Au2CaSnSe2Te2 (C2)

Au2CaSnSe2Te2 was built from Ag2CdSiSe2Te2 (C2) by replacing Ag by Au, then replacing Cd by Ca, then replacing Si by Sn.

r2SCAN: meta-GGA DFT (our DFT code), gave the structure
HSE06: hybrid DFT (our DFT code), at the r2SCAN geometry
PBEsol: plane-wave DFT (our DFT code), relaxed for itself

Computing times, on virtual CPUs of a shared AMD EPYC server
Method | k-points | One run
r2SCAN (our DFT code) | 5×5×5 | 2.3 min on 1 CPU
r2SCAN (GPAW) | 5×5×5 | not given
PBEsol (our DFT code) | 5×5×5 | 75 s on 1 CPU
SCAN (GPAW) | 5×5×5 | not given
LMBJ (VASP) | 5×5×5 | not given
HSE06 (our DFT code) | 3×3×3 | 62 s on 2 CPUs
HISS+SOC (our DFT code) | 3×3×3 | 3.1 min on 6 CPUs
One run is the wall time to compute the 8-atom cell from scratch, at fixed geometry with those k-points, plus any analysis of its bands, orbitals and charges, which differs between methods.

The cell's proportions changed by 89% as it relaxed. Spin-orbit coupling is left out of the properties listed below, though the crystal holds Te.

The crystal is monoclinic (C2). Its primitive cell in fractional coordinates:
a, b, c = 7.802, 7.802, 6.948 Å; α, β, γ = 113.43°, 113.43°, 41.71°
Sn 0.9813 0.0187 0.5
Se 0.8533 0.3959 0.4071
Se 0.6041 0.1467 0.5929
Au 0.13 0.1419 0.1348
Au 0.8581 0.87 0.8652
Ca 0.5047 0.4953 0
Te 0.396 0.8909 0.8304
Te 0.1091 0.604 0.1696

Sn has 2 Se at 2.58 and 2 Te at 2.80 Å.

At 0 K, PBEsol finds no imaginary vibration at the zone centre.

Property | r2SCAN | HSE06 | PBEsol
Band gap (eV) | 1.56 | 2.00 | 0.82
Formation energy (eV/atom) | −0.612 | n/a | −0.474
Volume per atom (Å³) | 31.83 | n/a | 28.70
Bulk modulus (GPa) | n/a | n/a | 20
Harmonic-mean electron mass (m_e) | 0.648 | n/a | 0.251
Harmonic-mean hole mass (m_e) | 0.83 | n/a | 0.50

In r2SCAN the gap is indirect. In GPAW, r2SCAN gives a harmonic-mean electron mass of 0.581 m_e. LMBJ in the program VASP disagrees on the harmonic-mean electron mass, giving 0.849 m_e. The machine-learned potential PET-OMat-S has no result, as it relaxes the parent to another structure.